Relaxed structures: CuZr2Sb3

In CuZr2Sb3, one Sb atom in 12 (8-fold site) was replaced by Ge, As or Sn. All runs used one cell of 24 atoms, in which the atoms and the lattice relaxed.

Ge substituting for Sb (8-fold site) in CuZr2Sb3 (P-4m2), 1 in 12, relaxed in PBEsol (VASP):
{"group": "I-4m2", "cell": {"a": 7.721, "c": 17.048}, "sites": [["Cu", "8g", 0.244, 0.244, 0], ["Ge", "2a", 0, 0, 0], ["Sb", "2b", 0, 0, 0.5], ["Sb", "4f", 0, 0.5, 0.5004], ["Sb", "8i", 0, 0.2509, 0.8103], ["Sb", "8i", 0, 0.253, 0.3101], ["Zr", "8i", 0, 0.2433, 0.1285], ["Zr", "8i", 0, 0.2483, 0.631]]}

Ge substituting for Sb (8-fold site) in CuZr2Sb3 (P-4m2), 1 in 12, relaxed in LDA (CP2K):
{"group": "I-4m2", "cell": {"a": 7.691, "c": 16.898}, "sites": [["Cu", "8g", 0.2439, 0.2439, 0.5], ["Ge", "2b", 0, 0, 0.5], ["Sb", "2a", 0, 0, 0], ["Sb", "4f", 0, 0.5, 0.0006], ["Sb", "8i", 0, 0.2507, 0.3113], ["Sb", "8i", 0, 0.253, 0.8108], ["Zr", "8i", 0, 0.2434, 0.6282], ["Zr", "8i", 0, 0.2485, 0.131]]}

As substituting for Sb (8-fold site) in CuZr2Sb3 (P-4m2), 1 in 12, relaxed in PBEsol (VASP):
{"group": "I-4m2", "cell": {"a": 7.721, "c": 17.011}, "sites": [["As", "2a", 0, 0, 0], ["Cu", "8g", 0.2454, 0.2454, 0], ["Sb", "2b", 0, 0, 0.5], ["Sb", "4f", 0, 0.5, 0.5006], ["Sb", "8i", 0, 0.2506, 0.8099], ["Sb", "8i", 0, 0.2539, 0.31], ["Zr", "8i", 0, 0.2428, 0.1275], ["Zr", "8i", 0, 0.2482, 0.6311]]}

As substituting for Sb (8-fold site) in CuZr2Sb3 (P-4m2), 1 in 12, relaxed in LDA (CP2K):
{"group": "I-4m2", "cell": {"a": 7.694, "c": 16.854}, "sites": [["As", "2b", 0, 0, 0.5], ["Cu", "8g", 0.2453, 0.2453, 0.5], ["Sb", "2a", 0, 0, 0], ["Sb", "4f", 0, 0.5, 0.0007], ["Sb", "8i", 0, 0.2504, 0.3109], ["Sb", "8i", 0, 0.2538, 0.8107], ["Zr", "8i", 0, 0.2429, 0.6272], ["Zr", "8i", 0, 0.2484, 0.1309]]}

Sn substituting for Sb (8-fold site) in CuZr2Sb3 (P-4m2), 1 in 12, relaxed in PBEsol (VASP):
{"group": "I-4m2", "cell": {"a": 7.755, "c": 17.14}, "sites": [["Cu", "8g", 0.25, 0.25, 0], ["Sb", "2a", 0, 0, 0], ["Sb", "4f", 0, 0.5, 0.5001], ["Sb", "8i", 0, 0.2491, 0.8105], ["Sb", "8i", 0, 0.2502, 0.3113], ["Sn", "2b", 0, 0, 0.5], ["Zr", "8i", 0, 0.25, 0.1312], ["Zr", "8i", 0, 0.2507, 0.6324]]}

Sn substituting for Sb (8-fold site) in CuZr2Sb3 (P-4m2), 1 in 12, relaxed in r2SCAN (VASP):
{"group": "I-4m2", "cell": {"a": 7.844, "c": 17.333}, "sites": [["Cu", "8g", 0.2497, 0.2497, 0.5], ["Sb", "2a", 0, 0, 0], ["Sb", "4f", 0, 0.5, 0.5001], ["Sb", "8i", 0, 0.2489, 0.8109], ["Sb", "8i", 0, 0.2502, 0.3118], ["Sn", "2b", 0, 0, 0.5], ["Zr", "8i", 0, 0.2502, 0.1315], ["Zr", "8i", 0, 0.2506, 0.6329]]}

Sn substituting for Sb (8-fold site) in CuZr2Sb3 (P-4m2), 1 in 12, relaxed in LDA (CP2K):
{"group": "I-4m2", "cell": {"a": 7.722, "c": 16.999}, "sites": [["Cu", "8g", 0.2497, 0.2497, 0.5], ["Sb", "2a", 0, 0, 0], ["Sb", "4f", 0, 0.5, 0.5001], ["Sb", "8i", 0, 0.2493, 0.8111], ["Sb", "8i", 0, 0.2502, 0.3119], ["Sn", "2b", 0, 0, 0.5], ["Zr", "8i", 0, 0.2499, 0.131], ["Zr", "8i", 0, 0.2504, 0.632]]}
